Relaxed structures: W2Ta3

One point defect at a time was put into W2Ta3: W vacancy; Ta-on-W antisite; O interstitial. The perfect cell has 35 atoms. Its lattice was held, and the atoms relaxed.

A neutral W vacancy in W2Ta3 (Fmmm), 35-atom cell, relaxed in r2SCAN:
34
Lattice="-1.6127 -6.9487 0 -6.451 4.6325 0 -3.2255 2.3162 -11.4225" pbc="T T T"
Ta -6.447 2.304 -11.414
Ta -8.068 4.644 -11.414
Ta -4.838 -2.316 -9.017
Ta -9.669 0.007 -9.041
Ta -6.458 -0.007 -9.041
Ta -3.227 0.002 -9.033
Ta -8.068 2.32 -9.034
Ta -4.836 2.314 -9.033
Ta -6.447 4.629 -9.034
W -4.838 -4.616 -6.764
W -8.064 0 -6.775
W -4.839 -0.016 -6.764
W -6.445 2.311 -6.779
W -8.07 4.638 -6.779
W -6.429 -2.318 -6.737
W -3.248 -2.315 -6.737
W -3.233 -4.607 -4.631
W -6.443 -0.025 -4.631
W -3.233 -0.015 -4.63
W -8.059 2.317 -4.645
W -4.831 2.331 -4.63
W -6.456 4.631 -4.645
Ta -6.395 -2.322 -2.48
Ta -3.281 -2.311 -2.48
Ta -8.064 0 -2.398
Ta -4.843 0.034 -2.384
Ta -1.6 -0.007 -2.379
Ta -6.463 2.323 -2.379
Ta -3.221 2.283 -2.384
Ta -3.219 -4.633 0
Ta -8.056 -2.317 -0.002
Ta -4.838 -2.316 -0.04
Ta -1.62 -2.315 -0.002
Ta -6.458 0 0

A neutral W vacancy in W2Ta3 (Fmmm), 35-atom cell, relaxed in PBEsol:
34
Lattice="-1.6072 -6.8935 0 -6.4287 4.5957 0 -3.2144 2.2978 -11.3468" pbc="T T T"
Ta -6.425 2.284 -11.344
Ta -8.04 4.609 -11.344
Ta -4.822 -2.298 -8.959
Ta -9.638 0.008 -8.987
Ta -6.434 -0.008 -8.987
Ta -3.217 0.002 -8.979
Ta -8.04 2.301 -8.979
Ta -4.819 2.296 -8.979
Ta -6.425 4.593 -8.979
W -4.821 -4.582 -6.725
W -6.405 -2.299 -6.694
W -3.238 -2.297 -6.694
W -8.036 0 -6.733
W -4.822 -0.014 -6.725
W -6.422 2.294 -6.738
W -8.043 4.6 -6.738
W -3.223 -4.573 -4.596
W -6.42 -0.023 -4.596
W -3.222 -0.014 -4.595
W -8.027 2.297 -4.609
W -4.814 2.312 -4.595
W -6.437 4.597 -4.609
Ta -6.377 -2.303 -2.452
Ta -3.266 -2.292 -2.452
Ta -8.036 0 -2.373
Ta -4.824 0.029 -2.365
Ta -1.597 -0.006 -2.357
Ta -6.439 2.304 -2.357
Ta -3.212 2.269 -2.365
Ta -3.21 -4.593 -0.002
Ta -8.029 -2.297 -0.001
Ta -4.822 -2.298 -0.043
Ta -1.614 -2.298 -0.001
Ta -6.433 -0.003 -0.002

A neutral Ta-on-W antisite in W2Ta3 (Fmmm), 35-atom cell, relaxed in r2SCAN:
35
Lattice="-1.6127 -6.9487 0 -6.451 4.6325 0 -3.2255 2.3162 -11.4225" pbc="T T T"
Ta -6.451 -2.314 -11.42
Ta -8.064 0 -11.418
Ta -4.834 0 -11.416
Ta -9.676 2.314 -11.42
Ta -3.229 2.317 -11.416
Ta -9.676 -0.002 -9.052
Ta -6.451 0.002 -9.052
Ta -3.225 0.004 -9.051
Ta -4.839 2.312 -9.051
Ta -4.838 -2.316 -9.048
Ta -8.066 2.317 -9.046
Ta -6.449 4.631 -9.046
W -4.838 -4.631 -6.794
W -6.465 -2.316 -6.808
W -3.212 -2.317 -6.808
W -8.064 0 -6.795
W -4.838 -0.001 -6.794
W -6.449 2.317 -6.795
W -8.065 4.632 -6.795
W -3.216 -4.651 -4.636
W -8.063 -2.316 -4.636
Ta -4.838 -2.316 -4.634
W -6.46 0.018 -4.636
W -3.212 0.015 -4.635
W -8.065 2.316 -4.636
W -4.852 2.301 -4.635
Ta -4.841 -4.627 -2.378
Ta -8.064 0 -2.369
Ta -4.836 -0.006 -2.378
Ta -1.614 0 -2.37
Ta -6.449 2.316 -2.37
Ta -6.472 -2.315 -2.345
Ta -3.205 -2.318 -2.345
Ta -3.225 0 0
Ta -4.838 2.316 0

A neutral Ta-on-W antisite in W2Ta3 (Fmmm), 35-atom cell, relaxed in PBEsol:
35
Lattice="-1.6072 -6.8935 0 -6.4287 4.5957 0 -3.2144 2.2978 -11.3468" pbc="T T T"
Ta -6.429 -2.296 -11.344
Ta -8.036 0 -11.343
Ta -4.819 0 -11.341
Ta -9.643 2.296 -11.344
Ta -3.217 2.298 -11.341
Ta -4.822 -2.298 -8.995
Ta -9.643 -0.002 -8.998
Ta -6.429 0.002 -8.998
Ta -3.214 0.003 -8.998
Ta -8.038 2.299 -8.993
Ta -4.822 2.295 -8.998
Ta -6.427 4.595 -8.993
W -4.822 -4.595 -6.754
W -6.441 -2.298 -6.765
W -3.202 -2.298 -6.765
W -8.036 0 -6.754
W -4.822 -0.001 -6.754
W -6.427 2.299 -6.753
W -8.038 4.595 -6.753
W -3.206 -4.612 -4.601
Ta -4.822 -2.298 -4.598
W -6.437 0.016 -4.601
W -3.203 0.014 -4.6
W -8.036 2.297 -4.601
W -4.833 2.284 -4.6
W -6.429 4.596 -4.601
Ta -4.823 -4.592 -2.353
Ta -4.82 -0.004 -2.353
Ta -6.447 -2.296 -2.327
Ta -3.196 -2.299 -2.327
Ta -8.036 0 -2.348
Ta -1.609 0 -2.349
Ta -6.427 2.298 -2.349
Ta -3.214 0.001 0
Ta -4.822 2.297 0

A neutral O interstitial in W2Ta3 (Fmmm), 35-atom cell, relaxed in r2SCAN:
{"group": "C2/m", "cell": {"a": 7.942, "b": 22.845, "c": 7.133, "beta": 112.62}, "sites": [["O", "2c", 0, 0, 0.5], ["Ta", "2d", 0, 0.5, 0.5], ["Ta", "4h", 0, 0.1019, 0.5], ["Ta", "4i", 0.0656, 0, 0.2193], ["Ta", "4i", 0.1469, 0.5, 0.9238], ["Ta", "4i", 0.2383, 0.5, 0.3259], ["Ta", "8j", 0.0679, 0.3938, 0.212], ["Ta", "8j", 0.1433, 0.1044, 0.9304], ["Ta", "8j", 0.2148, 0.3954, 0.6418], ["W", "4h", 0, 0.2967, 0.5], ["W", "8j", 0.071, 0.2024, 0.2154], ["W", "8j", 0.1436, 0.2968, 0.929], ["W", "8j", 0.2137, 0.2029, 0.6425]]}

A neutral O interstitial in W2Ta3 (Fmmm), 35-atom cell, relaxed in PBEsol:
{"group": "C2/m", "cell": {"a": 7.902, "b": 22.694, "c": 7.078, "beta": 112.44}, "sites": [["O", "2b", 0, 0.5, 0], ["Ta", "2a", 0, 0, 0], ["Ta", "4g", 0, 0.3981, 0], ["Ta", "4i", 0.0662, 0.5, 0.7191], ["Ta", "4i", 0.1469, 0, 0.4237], ["Ta", "4i", 0.2387, 0, 0.8256], ["Ta", "8j", 0.0679, 0.106, 0.712], ["Ta", "8j", 0.1434, 0.396, 0.4304], ["Ta", "8j", 0.2147, 0.1044, 0.1417], ["W", "4g", 0, 0.2031, 0], ["W", "8j", 0.071, 0.2977, 0.7154], ["W", "8j", 0.1437, 0.2031, 0.4291], ["W", "8j", 0.2138, 0.2973, 0.1426]]}
